Relaxed structures: Al7P2As3Sb2

Biaxial strain was applied to Al7P2As3Sb2 in the (10-10) plane. Positive strain is tensile. Indices refer to the conventional cell of the ordered crystal (R3m). The atoms and the rest of the lattice relaxed, so that the only stress is the imposed one.

Al7P2As3Sb2 (R3m), -3% biaxial strain in the (10-10) plane, relaxed in r2SCAN:
{"group": "Cm", "cell": {"a": 7.195, "b": 3.949, "c": 22.734, "beta": 95.14}, "sites": [["Al", "2a", 0.0704, 0.5, 0.7096], ["Al", "2a", 0.1419, 0, 0.4308], ["Al", "2a", 0.2175, 0.5, 0.1595], ["Al", "2a", 0.2788, 0, 0.8411], ["Al", "2a", 0.3555, 0.5, 0.5701], ["Al", "2a", 0.4282, 0, 0.2913], ["Al", "2a", 0.4956, 0.5, 0.0002], ["As", "2a", 0.0367, 0.5, 0.6029], ["As", "2a", 0.1095, 0, 0.3242], ["As", "2a", 0.3232, 0.5, 0.4635], ["P", "2a", 0.2494, 0, 0.7382], ["P", "2a", 0.3966, 0, 0.1881], ["Sb", "2a", 0.1818, 0.5, 0.0447], ["Sb", "2a", 0.465, 0.5, 0.8859]]}

Al7P2As3Sb2 (R3m), -3% biaxial strain in the (10-10) plane, relaxed in PBEsol:
{"group": "Cm", "cell": {"a": 7.196, "b": 3.942, "c": 22.691, "beta": 95.12}, "sites": [["Al", "2a", 0.0708, 0.5, 0.7096], ["Al", "2a", 0.1417, 0, 0.4309], ["Al", "2a", 0.2171, 0.5, 0.1604], ["Al", "2a", 0.2793, 0, 0.8405], ["Al", "2a", 0.3556, 0.5, 0.5702], ["Al", "2a", 0.4278, 0, 0.2914], ["Al", "2a", 0.4936, 0.5, 0.0003], ["As", "2a", 0.0373, 0.5, 0.6028], ["As", "2a", 0.1095, 0, 0.324], ["As", "2a", 0.3234, 0.5, 0.4633], ["P", "2a", 0.2503, 0, 0.7375], ["P", "2a", 0.3964, 0, 0.188], ["Sb", "2a", 0.1806, 0.5, 0.0452], ["Sb", "2a", 0.4665, 0.5, 0.8859]]}

Al7P2As3Sb2 (R3m), -3% biaxial strain in the (10-10) plane, relaxed in HSE06:
{"group": "Cm", "cell": {"a": 7.194, "b": 3.948, "c": 22.732, "beta": 95.16}, "sites": [["Al", "2a", 0.0704, 0.5, 0.7099], ["Al", "2a", 0.1419, 0, 0.4307], ["Al", "2a", 0.2175, 0.5, 0.1594], ["Al", "2a", 0.2787, 0, 0.8412], ["Al", "2a", 0.3554, 0.5, 0.5703], ["Al", "2a", 0.4281, 0, 0.291], ["Al", "2a", 0.4956, 0.5, 0.0002], ["As", "2a", 0.0368, 0.5, 0.6031], ["As", "2a", 0.1095, 0, 0.324], ["As", "2a", 0.3232, 0.5, 0.4635], ["P", "2a", 0.2495, 0, 0.7383], ["P", "2a", 0.3967, 0, 0.1879], ["Sb", "2a", 0.1817, 0.5, 0.0445], ["Sb", "2a", 0.465, 0.5, 0.8859]]}

Al7P2As3Sb2 (R3m), -1.5% biaxial strain in the (10-10) plane, relaxed in r2SCAN:
{"group": "Cm", "cell": {"a": 7.121, "b": 4.01, "c": 23.1, "beta": 95.45}, "sites": [["Al", "2a", 0.0699, 0.5, 0.7093], ["Al", "2a", 0.1427, 0, 0.4304], ["Al", "2a", 0.2187, 0.5, 0.159], ["Al", "2a", 0.2794, 0, 0.841], ["Al", "2a", 0.356, 0.5, 0.5698], ["Al", "2a", 0.4293, 0, 0.2909], ["Al", "2a", 0.4979, 0.5, 0.9999], ["As", "2a", 0.0356, 0.5, 0.6033], ["As", "2a", 0.1089, 0, 0.3245], ["As", "2a", 0.3222, 0.5, 0.4639], ["P", "2a", 0.2477, 0, 0.7388], ["P", "2a", 0.3965, 0, 0.1884], ["Sb", "2a", 0.1818, 0.5, 0.0447], ["Sb", "2a", 0.4634, 0.5, 0.8861]]}

Al7P2As3Sb2 (R3m), -1.5% biaxial strain in the (10-10) plane, relaxed in PBEsol:
{"group": "Cm", "cell": {"a": 7.114, "b": 4.003, "c": 23.056, "beta": 95.44}, "sites": [["Al", "2a", 0.0701, 0.5, 0.7096], ["Al", "2a", 0.1426, 0, 0.4304], ["Al", "2a", 0.2185, 0.5, 0.1592], ["Al", "2a", 0.2794, 0, 0.8409], ["Al", "2a", 0.3559, 0.5, 0.57], ["Al", "2a", 0.4291, 0, 0.2908], ["Al", "2a", 0.4977, 0.5, 0.9999], ["As", "2a", 0.0357, 0.5, 0.6034], ["As", "2a", 0.1089, 0, 0.3243], ["As", "2a", 0.3223, 0.5, 0.4638], ["P", "2a", 0.2479, 0, 0.7385], ["P", "2a", 0.3964, 0, 0.1882], ["Sb", "2a", 0.1818, 0.5, 0.0449], ["Sb", "2a", 0.4635, 0.5, 0.8861]]}

Al7P2As3Sb2 (R3m), -1.5% biaxial strain in the (10-10) plane, relaxed in HSE06:
{"group": "Cm", "cell": {"a": 7.119, "b": 4.009, "c": 23.097, "beta": 95.46}, "sites": [["Al", "2a", 0.07, 0.5, 0.7097], ["Al", "2a", 0.1426, 0, 0.4304], ["Al", "2a", 0.2186, 0.5, 0.1588], ["Al", "2a", 0.2795, 0, 0.8412], ["Al", "2a", 0.356, 0.5, 0.57], ["Al", "2a", 0.4292, 0, 0.2906], ["Al", "2a", 0.4979, 0.5, 0.9999], ["As", "2a", 0.0356, 0.5, 0.6035], ["As", "2a", 0.1089, 0, 0.3243], ["As", "2a", 0.3223, 0.5, 0.4639], ["P", "2a", 0.2478, 0, 0.7389], ["P", "2a", 0.3965, 0, 0.1882], ["Sb", "2a", 0.1817, 0.5, 0.0446], ["Sb", "2a", 0.4634, 0.5, 0.8861]]}

Al7P2As3Sb2 (R3m), +1.5% biaxial strain in the (10-10) plane, relaxed in r2SCAN:
{"group": "Cm", "cell": {"a": 6.988, "b": 4.132, "c": 23.827, "beta": 96.02}, "sites": [["Al", "2a", 0.069, 0.5, 0.7097], ["Al", "2a", 0.143, 0, 0.4306], ["Al", "2a", 0.2187, 0.5, 0.1591], ["Al", "2a", 0.2798, 0, 0.8419], ["Al", "2a", 0.356, 0.5, 0.5701], ["Al", "2a", 0.4304, 0, 0.291], ["Al", "2a", 0.4985, 0.5, 0.0006], ["As", "2a", 0.1794, 0, 0.5355], ["As", "2a", 0.3923, 0.5, 0.675], ["As", "2a", 0.4664, 0, 0.396], ["P", "2a", 0.104, 0.5, 0.811], ["P", "2a", 0.2546, 0.5, 0.2603], ["Sb", "2a", 0.039, 0, 0.1137], ["Sb", "2a", 0.319, 0, 0.9554]]}

Al7P2As3Sb2 (R3m), +1.5% biaxial strain in the (10-10) plane, relaxed in PBEsol:
{"group": "Cm", "cell": {"a": 6.969, "b": 4.125, "c": 23.784, "beta": 96.06}, "sites": [["Al", "2a", 0.069, 0.5, 0.7099], ["Al", "2a", 0.1428, 0, 0.4305], ["Al", "2a", 0.2186, 0.5, 0.1592], ["Al", "2a", 0.2797, 0, 0.8418], ["Al", "2a", 0.3559, 0.5, 0.5702], ["Al", "2a", 0.4302, 0, 0.2908], ["Al", "2a", 0.4985, 0.5, 0.0007], ["As", "2a", 0.1795, 0, 0.5356], ["As", "2a", 0.3926, 0.5, 0.6752], ["As", "2a", 0.4664, 0, 0.3959], ["P", "2a", 0.1042, 0.5, 0.8112], ["P", "2a", 0.2548, 0.5, 0.2604], ["Sb", "2a", 0.039, 0, 0.1135], ["Sb", "2a", 0.3189, 0, 0.9551]]}

Al7P2As3Sb2 (R3m), +1.5% biaxial strain in the (10-10) plane, relaxed in HSE06:
{"group": "Cm", "cell": {"a": 6.985, "b": 4.131, "c": 23.823, "beta": 96.02}, "sites": [["Al", "2a", 0.0691, 0.5, 0.71], ["Al", "2a", 0.1429, 0, 0.4305], ["Al", "2a", 0.2186, 0.5, 0.159], ["Al", "2a", 0.2799, 0, 0.8421], ["Al", "2a", 0.356, 0.5, 0.5702], ["Al", "2a", 0.4303, 0, 0.2907], ["Al", "2a", 0.4985, 0.5, 0.0007], ["As", "2a", 0.1794, 0, 0.5355], ["As", "2a", 0.3925, 0.5, 0.6752], ["As", "2a", 0.4663, 0, 0.3958], ["P", "2a", 0.1042, 0.5, 0.8113], ["P", "2a", 0.2546, 0.5, 0.26], ["Sb", "2a", 0.039, 0, 0.1136], ["Sb", "2a", 0.319, 0, 0.9555]]}

Al7P2As3Sb2 (R3m), +3% biaxial strain in the (10-10) plane, relaxed in r2SCAN:
{"group": "Cm", "cell": {"a": 6.929, "b": 4.194, "c": 24.19, "beta": 96.27}, "sites": [["Al", "2a", 0.0029, 0, 0.9992], ["Al", "2a", 0.0696, 0.5, 0.7088], ["Al", "2a", 0.1447, 0, 0.4297], ["Al", "2a", 0.2207, 0.5, 0.1578], ["Al", "2a", 0.2825, 0, 0.8408], ["Al", "2a", 0.3575, 0.5, 0.5692], ["Al", "2a", 0.4318, 0, 0.2901], ["As", "2a", 0.0328, 0.5, 0.6042], ["As", "2a", 0.1071, 0, 0.3252], ["As", "2a", 0.3199, 0.5, 0.4647], ["P", "2a", 0.2446, 0, 0.7401], ["P", "2a", 0.3957, 0, 0.1892], ["Sb", "2a", 0.1803, 0.5, 0.0446], ["Sb", "2a", 0.46, 0.5, 0.8863]]}

Al7P2As3Sb2 (R3m), +3% biaxial strain in the (10-10) plane, relaxed in PBEsol:
{"group": "Cm", "cell": {"a": 6.902, "b": 4.186, "c": 24.147, "beta": 96.34}, "sites": [["Al", "2a", 0.0681, 0.5, 0.7101], ["Al", "2a", 0.1423, 0, 0.4307], ["Al", "2a", 0.2174, 0.5, 0.1594], ["Al", "2a", 0.2789, 0, 0.842], ["Al", "2a", 0.3552, 0.5, 0.5704], ["Al", "2a", 0.4302, 0, 0.291], ["Al", "2a", 0.4969, 0.5, 0.0009], ["As", "2a", 0.1803, 0, 0.5353], ["As", "2a", 0.3932, 0.5, 0.675], ["As", "2a", 0.4674, 0, 0.3956], ["P", "2a", 0.1045, 0.5, 0.8109], ["P", "2a", 0.2558, 0.5, 0.26], ["Sb", "2a", 0.0401, 0, 0.1135], ["Sb", "2a", 0.3197, 0, 0.9551]]}

Al7P2As3Sb2 (R3m), +3% biaxial strain in the (10-10) plane, relaxed in HSE06:
{"group": "Cm", "cell": {"a": 6.925, "b": 4.192, "c": 24.186, "beta": 96.26}, "sites": [["Al", "2a", 0.0683, 0.5, 0.7102], ["Al", "2a", 0.1424, 0, 0.4307], ["Al", "2a", 0.2174, 0.5, 0.159], ["Al", "2a", 0.2795, 0, 0.8424], ["Al", "2a", 0.3554, 0.5, 0.5704], ["Al", "2a", 0.4302, 0, 0.2909], ["Al", "2a", 0.497, 0.5, 0.0008], ["As", "2a", 0.1802, 0, 0.5353], ["As", "2a", 0.3931, 0.5, 0.675], ["As", "2a", 0.4672, 0, 0.3955], ["P", "2a", 0.1046, 0.5, 0.811], ["P", "2a", 0.2553, 0.5, 0.2596], ["Sb", "2a", 0.0399, 0, 0.1136], ["Sb", "2a", 0.3196, 0, 0.9556]]}

Al7P2As3Sb2 (R3m), +3% biaxial strain in the (10-10) plane, other dimensions held, relaxed in r2SCAN:
{"group": "Cm", "cell": {"a": 7.052, "b": 4.194, "c": 24.161, "beta": 95.58}, "sites": [["Al", "2a", 0.0023, 0, 0.9994], ["Al", "2a", 0.0694, 0.5, 0.709], ["Al", "2a", 0.1444, 0, 0.4298], ["Al", "2a", 0.2209, 0.5, 0.1579], ["Al", "2a", 0.2814, 0, 0.8411], ["Al", "2a", 0.3572, 0.5, 0.5694], ["Al", "2a", 0.4315, 0, 0.2902], ["As", "2a", 0.0332, 0.5, 0.6041], ["As", "2a", 0.1076, 0, 0.325], ["As", "2a", 0.3204, 0.5, 0.4646], ["P", "2a", 0.245, 0, 0.7402], ["P", "2a", 0.3966, 0, 0.1891], ["Sb", "2a", 0.1805, 0.5, 0.0442], ["Sb", "2a", 0.4597, 0.5, 0.8861]]}

Al7P2As3Sb2 (R3m), +3% biaxial strain in the (10-10) plane, other dimensions held, relaxed in PBEsol:
{"group": "Cm", "cell": {"a": 7.039, "b": 4.186, "c": 24.116, "beta": 95.58}, "sites": [["Al", "2a", 0.0024, 0, 0.9993], ["Al", "2a", 0.0694, 0.5, 0.7092], ["Al", "2a", 0.1445, 0, 0.4297], ["Al", "2a", 0.2214, 0.5, 0.1579], ["Al", "2a", 0.2812, 0, 0.841], ["Al", "2a", 0.3573, 0.5, 0.5695], ["Al", "2a", 0.4317, 0, 0.29], ["As", "2a", 0.0331, 0.5, 0.6043], ["As", "2a", 0.1075, 0, 0.3248], ["As", "2a", 0.3203, 0.5, 0.4645], ["P", "2a", 0.2447, 0, 0.7401], ["P", "2a", 0.3967, 0, 0.1889], ["Sb", "2a", 0.1805, 0.5, 0.0444], ["Sb", "2a", 0.4594, 0.5, 0.8862]]}

Al7P2As3Sb2 (R3m), +3% biaxial strain in the (10-10) plane, other dimensions held, relaxed in HSE06:
{"group": "Cm", "cell": {"a": 7.049, "b": 4.192, "c": 24.157, "beta": 95.58}, "sites": [["Al", "2a", 0.0023, 0, 0.9994], ["Al", "2a", 0.0696, 0.5, 0.7093], ["Al", "2a", 0.1443, 0, 0.4297], ["Al", "2a", 0.2207, 0.5, 0.1577], ["Al", "2a", 0.2815, 0, 0.8413], ["Al", "2a", 0.3573, 0.5, 0.5695], ["Al", "2a", 0.4314, 0, 0.2899], ["As", "2a", 0.0333, 0.5, 0.6044], ["As", "2a", 0.1074, 0, 0.3248], ["As", "2a", 0.3204, 0.5, 0.4646], ["P", "2a", 0.2452, 0, 0.7404], ["P", "2a", 0.3964, 0, 0.1889], ["Sb", "2a", 0.1805, 0.5, 0.0441], ["Sb", "2a", 0.4598, 0.5, 0.8862]]}
